Computed properties of CsLuO2 (R-3m)

CsLuO2 was modelled from CsLaO2 (R-3m) by replacing La by Lu.

We optimised the atoms and lattice with plane-wave r2SCAN in VASP, keeping the symmetry. We then ran the hybrid HSE06 (VASP) on the result. For comparison we relaxed it with PBEsol (VASP).

Computing times, on virtual CPUs of a shared AMD EPYC server
Method | k-points | One run
r2SCAN (VASP) | 8×8×8 | 3.5 min on 1 CPU
PBEsol (VASP) | 8×8×8 | 78 s on 1 CPU
LAK (VASP) | 8×8×8 | 6.5 min on 1 CPU
TPSSh (VASP) | 5×5×5 | 8.6 min on 16 CPUs
HSE06 (VASP) | 5×5×5 | 8.4 min on 16 CPUs
One run is the wall time to compute the 4-atom cell from scratch, at fixed geometry with those k-points, plus any analysis of its bands, orbitals and charges, which differs between methods.

For the thermal conductivity, force constants were fitted to randomly displaced supercells, with k-meshes of their own, for the phonons' Boltzmann equation with three-phonon, four-phonon and isotope scattering. The crystal is perfect, ordered and at its 0 K volume, and conduction and scattering by electrons are left out. With r2SCAN or PBEsol, half of about 90 measured crystals came within a fifth and nine in ten within a factor of 2, not counting the softest and most anharmonic, for which no value is given. Where no program gave Born charges under r2SCAN, PBEsol's were used, which in eleven tests changed a value by up to 4%. A learned potential lacks long-range dipole forces, and is typically 10 to 25% from DFT.

The crystal is trigonal (R-3m). Its primitive cell in fractional coordinates:
a, b, c = 3.472, 3.472, 7.115 Å; α, β, γ = 104.12°, 90°, 60°
O 0.2207 0.5585 0.3378
O 0.7793 0.4415 0.6622
Cs 0 0 0
Lu 0.5 0 0.5

Method | Band gap (eV) | Formation energy (eV/atom) | Volume per atom (Å³) | Mean lattice thermal conductivity at 300 K (W/(m K))
r2SCAN | 2.72 | −2.891 | 17.81 | 7.18
HSE06 | 3.77 | n/a | n/a | n/a
PBEsol | 2.17 | −2.711 | 17.32 | 6.15

In r2SCAN the gap is indirect; the valence edge is mainly O p and Lu f; the conduction edge is mainly Cs d and Lu d.

At 0 K, r2SCAN finds no imaginary vibration at the zone centre.